Zn2PI (P-6m2)

This crystal was derived from Zn2AsI (P-6m2; itself made from MnTe by substitution) by replacing As by P.

Method
Our DFT code relaxed the cell in PBEsol, with our DFT code's soft PAW datasets, plane waves to 420 eV, Gaussian smearing of 0.1 eV. That geometry also served for r2SCAN+SOC (our DFT code). A copy was also relaxed with the machine-learned potential PET-OMAD-S.

Computing times, on virtual CPUs of a shared Intel Xeon (Granite Rapids) server
Method | k-points | One run
PBEsol (our DFT code) | 12×12×6 | 48 s on 1 CPU
r2SCAN+SOC (our DFT code) | 12×12×6 | 7.2 min on 1 CPU
PET-OMAD-S | n/a | under 1 s on 1 CPU
One run is the wall time to compute the 4-atom cell from scratch, at fixed geometry with those k-points, plus any analysis of its bands, orbitals and charges, which differs between methods.

A machine-learned potential finds that this structure, once disturbed, distorts and gains at least 114 meV per atom. The density of states is a broadened average over interpolated bands, and can be 20% or more from the value at the Fermi level itself. The formation energy's elemental references include the I2 molecule and orthorhombic P.

Structure
data_Zn2PI
_symmetry_space_group_name_H-M 'P-6m2'
_symmetry_Int_Tables_number 187
_cell_length_a 3.777
_cell_length_b 3.777
_cell_length_c 6.611
_cell_angle_alpha 90
_cell_angle_beta 90
_cell_angle_gamma 120
loop_
_atom_site_label
_atom_site_fract_x
_atom_site_fract_y
_atom_site_fract_z
Zn1 0.6667 0.3333 0.3127
P1 0.3333 0.6667 0.5
I1 0 0 0

Properties
Property | Method and value
Formation energy (eV/atom) | PBEsol gives −0.137, PET-OMAD-S gives −0.140
Volume per atom (Å³) | PBEsol gives 20.42, PET-OMAD-S gives 20.50
Density of states at E_F (states/eV per atom) | PBEsol gives 0.19, r2SCAN+SOC gives 0.16
Highest phonon at Γ (cm⁻¹) | PBEsol gives 224, PET-OMAD-S gives 235

It has no band gap in PBEsol. Local-orbital revPBE in the program SIESTA disagrees on the volume per atom, giving 22.59 Å³.

Stability
At 0 K, PBEsol finds no imaginary vibration at the zone centre, though PET-OMAD-S finds it unstable against strain.